Relaxed structures: CoNiCu

In CoNiCu, every Co atom was replaced by Al or Ru. Each began in the structure of CoNiCu, and the atoms and the lattice relaxed within its symmetry.

AlNiCu (I4mm), relaxed in PBEsol (VASP):
{"group": "I4mm", "cell": {"a": 2.914, "c": 8.28}, "sites": [["Al", "2a", 0, 0, 0.6724], ["Cu", "2a", 0, 0, 0.9987], ["Ni", "2a", 0, 0, 0.3289]]}

RuNiCu (I4mm), relaxed in PBE (CP2K):
{"group": "I4mm", "cell": {"a": 2.599, "c": 11.06}, "sites": [["Cu", "2a", 0, 0, 0.9948], ["Ni", "2a", 0, 0, 0.3321], ["Ru", "2a", 0, 0, 0.6731]]}

RuNiCu (I4mm), held on the lattice of CoNiCu, relaxed in PBEsol (VASP):
{"group": "I4mm", "cell": {"a": 2.464, "c": 10.584}, "sites": [["Cu", "2a", 0, 0, 0.9937], ["Ni", "2a", 0, 0, 0.335], ["Ru", "2a", 0, 0, 0.6713]]}
